Relaxed structures: TaNbCr4

In TaNbCr4, one Ta atom in 4 was replaced by Ti, V or Hf. All runs used one cell of 24 atoms, in which the atoms and the lattice relaxed.

Ti substituting for Ta in TaNbCr4 (F-43m), 1 in 4, relaxed in PBEsol (Quantum ESPRESSO):
{"group": "P-43m", "cell": {"a": 6.851}, "sites": [["Cr", "4e", 0.375, 0.375, 0.375], ["Cr", "12i", 0.1245, 0.1245, 0.3741], ["Nb", "4e", 0.2484, 0.2484, 0.7516], ["Ta", "3c", 0, 0.5, 0.5], ["Ti", "1a", 0, 0, 0]]}

V substituting for Ta in TaNbCr4 (F-43m), 1 in 4, relaxed in PBEsol (Quantum ESPRESSO):
{"group": "P-43m", "cell": {"a": 6.834}, "sites": [["Cr", "4e", 0.3745, 0.3745, 0.3745], ["Cr", "12i", 0.1239, 0.1239, 0.373], ["Nb", "4e", 0.2477, 0.2477, 0.7523], ["Ta", "3c", 0, 0.5, 0.5], ["V", "1a", 0, 0, 0]]}

Hf substituting for Ta in TaNbCr4 (F-43m), 1 in 4, relaxed in PBEsol (Quantum ESPRESSO):
{"group": "P-43m", "cell": {"a": 6.879}, "sites": [["Cr", "4e", 0.3755, 0.3755, 0.3755], ["Cr", "12i", 0.1259, 0.1259, 0.3766], ["Hf", "1a", 0, 0, 0], ["Nb", "4e", 0.2507, 0.2507, 0.7493], ["Ta", "3c", 0, 0.5, 0.5]]}
